Rb2GeSeTe (P21/m)

Rb2GeSeTe was derived from K2SnSeTe (P21/m) by replacing Sn by Ge, then replacing K by Rb.

We optimised the atoms and lattice with plane-wave PBEsol in our DFT code, keeping the symmetry. We then ran the hybrid HSE06 (our DFT code) on the result. For comparison we relaxed it with the machine-learned potential PET-OMat-S and r2SCAN (our DFT code).

Computing times, on virtual CPUs of a shared Intel Xeon server
Method | k-points | One run
PBEsol (our DFT code) | 3×6×3 | 77 s on 1 CPU
r2SCAN (our DFT code) | 3×6×3 | 92 s on 1 CPU
TASK (VASP) | 3×6×3 | not given
DD-RSH-CAM (VASP) | 2×3×2 | not given
HSE06 (our DFT code) | 2×3×2 | 2.5 min on 1 CPU
PET-OMat-S | n/a | under 1 s on 1 CPU
One run is the wall time to compute the 10-atom cell from scratch, at fixed geometry with those k-points, plus any analysis of its bands, orbitals and charges, which differs between methods. One run of DD-RSH-CAM (VASP) leaves out the run for its permittivity.

Spin-orbit coupling is left out of the properties listed below, though the crystal holds Te.

Monoclinic, P21/m (No. 11), with a = 9.157 Å, b = 4.328 Å, c = 9.856 Å, β = 101.2°
Rb 2e (0.137, 3/4, 0.385), 2e (0.703, 1/4, 0.094)
Se 2e (0.237, 1/4, 0.646)
Ge 2e (0.491, 1/4, 0.613)
Te 2e (0.367, 1/4, 0.213)

At 0 K, PBEsol finds no imaginary vibration at the zone centre.

Property | PBEsol | HSE06 | PET-OMat-S | r2SCAN
Band gap (eV) | 0.80 | 1.32 | n/a | 0.96
Formation energy (eV/atom) | −0.731 | n/a | −0.755 | −0.870
Volume per atom (Å³) | 38.32 | n/a | 42.14 | 40.59
Mean static permittivity | n/a | n/a | n/a | 9.3
Bulk modulus (GPa) | 14 | n/a | 10 | 11
Harmonic-mean electron mass (m_e) | 0.306 | n/a | n/a | 0.361
Harmonic-mean hole mass (m_e) | 0.45 | n/a | n/a | 0.61
Mean electronic permittivity | n/a | n/a | n/a | 5.05
Shear modulus (GPa) | 6 | n/a | 3 | 4
Debye temperature from elasticity (K) | 119 | n/a | 92 | 98
Highest TO phonon at Γ (cm⁻¹) | 250 | n/a | 241 | 256

In PBEsol the gap is indirect; the valence edge is mainly Te p and Ge s. The hybrid DD-RSH-CAM in the program VASP disagrees on the band gap, giving 1.82 eV.